Relaxed structures: Ga3AlAsSb3

In Ga3AlAsSb3, a fraction x of the Sb atoms was replaced by P. Every composition used one cell of 8 atoms with 3 of these sites, and the atoms and the lattice relaxed.

Ga3AlAsSb3 (Pmm2), relaxed in AM05 (VASP):
{"group": "Pmm2", "cell": {"a": 4.262, "b": 8.528, "c": 6.0}, "sites": [["Al", "1c", 0.5, 0, 0.5281], ["As", "1a", 0, 0, 0.7515], ["Ga", "1d", 0.5, 0.5, 0.4904], ["Ga", "2g", 0, 0.2378, 0.9912], ["Sb", "1b", 0, 0.5, 0.7482], ["Sb", "2h", 0.5, 0.2428, 0.2497]]}

Ga3AlAsSb3 (Pmm2), relaxed in mBEEF (VASP):
{"group": "Pmm2", "cell": {"a": 4.263, "b": 8.524, "c": 6.053}, "sites": [["Al", "1c", 0.5, 0, 0.5267], ["As", "1a", 0, 0, 0.7505], ["Ga", "1d", 0.5, 0.5, 0.4914], ["Ga", "2g", 0, 0.2388, 0.9919], ["Sb", "1b", 0, 0.5, 0.7479], ["Sb", "2h", 0.5, 0.2429, 0.2499]]}

Ga3AlAsSb3 (Pmm2), relaxed in HISS+SOC (our DFT code):
{"group": "Pmm2", "cell": {"a": 4.235, "b": 8.473, "c": 5.989}, "sites": [["Al", "1c", 0.5, 0, 0.5276], ["As", "1a", 0, 0, 0.7517], ["Ga", "1d", 0.5, 0.5, 0.4903], ["Ga", "2g", 0, 0.2378, 0.9914], ["Sb", "1b", 0, 0.5, 0.7482], ["Sb", "2h", 0.5, 0.2426, 0.2496]]}

Ga3AlAsSb2P (Pm), relaxed in PBEsol (our DFT code):
{"group": "Pm", "cell": {"a": 5.8, "b": 4.13, "c": 8.273, "beta": 90.14}, "sites": [["Al", "1b", 0.4862, 0.5, 0.0194], ["As", "1a", 0.2488, 0, 0.0139], ["Ga", "1a", 0.0217, 0, 0.7641], ["Ga", "1a", 0.9716, 0, 0.2391], ["Ga", "1b", 0.5229, 0.5, 0.4774], ["P", "1b", 0.7497, 0.5, 0.2405], ["Sb", "1a", 0.2506, 0, 0.4908], ["Sb", "1b", 0.7487, 0.5, 0.7549]]}

Ga3AlAsSb2P (Pm), relaxed in AM05 (VASP):
{"group": "Pm", "cell": {"a": 5.813, "b": 4.136, "c": 8.288, "beta": 90.14}, "sites": [["Al", "1b", 0.4864, 0.5, 0.0196], ["As", "1a", 0.2484, 0, 0.0137], ["Ga", "1a", 0.0214, 0, 0.7639], ["Ga", "1a", 0.9718, 0, 0.2391], ["Ga", "1b", 0.5228, 0.5, 0.4773], ["P", "1b", 0.7495, 0.5, 0.2408], ["Sb", "1a", 0.2508, 0, 0.4909], ["Sb", "1b", 0.7489, 0.5, 0.7547]]}

Ga3AlAsSb2P (Pm), relaxed in HISS+SOC (our DFT code):
{"group": "Pm", "cell": {"a": 5.806, "b": 4.113, "c": 8.241, "beta": 90.12}, "sites": [["Al", "1b", 0.4863, 0.5, 0.0193], ["As", "1a", 0.2482, 0, 0.0132], ["Ga", "1a", 0.0213, 0, 0.7635], ["Ga", "1a", 0.9724, 0, 0.2389], ["Ga", "1b", 0.5225, 0.5, 0.4784], ["P", "1b", 0.749, 0.5, 0.2409], ["Sb", "1a", 0.2508, 0, 0.4906], ["Sb", "1b", 0.7495, 0.5, 0.7553]]}

Ga3AlAsSbP2 (Pmm2), relaxed in AM05 (VASP):
{"group": "Pmm2", "cell": {"a": 4.011, "b": 8.028, "c": 5.667}, "sites": [["Al", "1c", 0.5, 0, 0.4995], ["As", "1a", 0, 0, 0.7509], ["Ga", "1d", 0.5, 0.5, 0.464], ["Ga", "2g", 0, 0.2376, 0.0176], ["P", "2h", 0.5, 0.243, 0.2505], ["Sb", "1b", 0, 0.5, 0.7494]]}

Ga3AlAsSbP2 (Pmm2), relaxed in HISS+SOC (our DFT code):
{"group": "Pmm2", "cell": {"a": 3.992, "b": 7.989, "c": 5.659}, "sites": [["Al", "1c", 0.5, 0, 0.5002], ["As", "1a", 0, 0, 0.7512], ["Ga", "1d", 0.5, 0.5, 0.4646], ["Ga", "2g", 0, 0.2376, 0.0169], ["P", "2h", 0.5, 0.2428, 0.2504], ["Sb", "1b", 0, 0.5, 0.7492]]}

Ga3AlAsP3 (Pmm2), relaxed in HSE06 (our DFT code):
{"group": "Pmm2", "cell": {"a": 3.905, "b": 7.813, "c": 5.514}, "sites": [["Al", "1c", 0.5, 0, 0.4875], ["As", "1a", 0, 0, 0.7497], ["Ga", "1d", 0.5, 0.5, 0.5039], ["Ga", "2g", 0, 0.2567, 0.0042], ["P", "1b", 0, 0.5, 0.7499], ["P", "2h", 0.5, 0.2537, 0.2504]]}

Ga3AlAsP3 (Pmm2), relaxed in AM05 (VASP):
{"group": "Pmm2", "cell": {"a": 3.893, "b": 7.793, "c": 5.494}, "sites": [["Al", "1c", 0.5, 0, 0.487], ["As", "1a", 0, 0, 0.7515], ["Ga", "1d", 0.5, 0.5, 0.5039], ["Ga", "2g", 0, 0.2576, 0.0044], ["P", "1b", 0, 0.5, 0.7492], ["P", "2h", 0.5, 0.2546, 0.2499]]}

Ga3AlAsP3 (Pmm2), relaxed in mBEEF (VASP):
{"group": "Pmm2", "cell": {"a": 3.886, "b": 7.798, "c": 5.527}, "sites": [["Al", "1c", 0.5, 0, 0.4908], ["As", "1a", 0, 0, 0.7511], ["Ga", "1d", 0.5, 0.5, 0.5008], ["Ga", "2g", 0, 0.2564, 0.0017], ["P", "1b", 0, 0.5, 0.7501], ["P", "2h", 0.5, 0.2525, 0.252]]}

Ga3AlAsP3 (Pmm2), relaxed in HISS+SOC (our DFT code):
{"group": "Pmm2", "cell": {"a": 3.878, "b": 7.761, "c": 5.488}, "sites": [["Al", "1c", 0.5, 0, 0.4878], ["As", "1a", 0, 0, 0.751], ["Ga", "1d", 0.5, 0.5, 0.5037], ["Ga", "2g", 0, 0.257, 0.0041], ["P", "1b", 0, 0.5, 0.7496], ["P", "2h", 0.5, 0.2542, 0.2499]]}

Ga3AlAsP3 (Pmm2), relaxed in LDA (CP2K):
{"group": "Pmm2", "cell": {"a": 3.864, "b": 7.732, "c": 5.451}, "sites": [["Al", "1c", 0.5, 0, 0.4876], ["As", "1a", 0, 0, 0.7502], ["Ga", "1d", 0.5, 0.5, 0.5038], ["Ga", "2g", 0, 0.2573, 0.0043], ["P", "1b", 0, 0.5, 0.7494], ["P", "2h", 0.5, 0.2541, 0.2502]]}
